Computed properties of AgGaV2O6 (P4/mmm)

This crystal was modelled from CuInV2O6 (P4/mmm; itself made from PbTiO3 by substitution) by replacing Cu by Ag, then replacing In by Ga.

Structure relaxed by PBEsol in the program VASP. Relaxed separately: the machine-learned potential PET-OMat-S.

Computing times, on virtual CPUs of a shared server
Method | k-points | One run
PBEsol (VASP) | 8×8×4 | 1.8 min on 8 CPUs
rSCAN (VASP) | 8×8×4 | 5.2 min on 4 CPUs
PET-OMat-S | n/a | under 1 s on 1 CPU
One run is the wall time to compute the 10-atom cell from scratch, at fixed geometry with those k-points, plus any analysis of its bands, orbitals and charges, which differs between methods.

A machine-learned potential finds that this structure, once disturbed, distorts and gains at least 261 meV per atom. The density of states is a broadened average over interpolated bands, and can be 20% or more from the value at the Fermi level itself.

data_AgGaV2O6
_symmetry_space_group_name_H-M 'P4/mmm'
_symmetry_Int_Tables_number 123
_cell_length_a 3.741
_cell_length_b 3.741
_cell_length_c 7.507
_cell_angle_alpha 90
_cell_angle_beta 90
_cell_angle_gamma 90
loop_
_atom_site_label
_atom_site_fract_x
_atom_site_fract_y
_atom_site_fract_z
O1 0 0.5 0.2541
O2 0.5 0.5 0
O3 0.5 0.5 0.5
V1 0.5 0.5 0.2475
Ag1 0 0 0
Ga1 0 0 0.5

At 0 K, PET-OMat-S finds it unstable, with imaginary vibration at the zone centre (down to 280i cm⁻¹).

Property | PBEsol | PET-OMat-S
Formation energy (eV/atom) | −1.657 | n/a
Volume per atom (Å³) | 10.50 | 11.11
Density of states at E_F (states/eV per atom) | 0.31 | n/a

It has no band gap in PBEsol, and the states at the Fermi level are mainly V d and O p.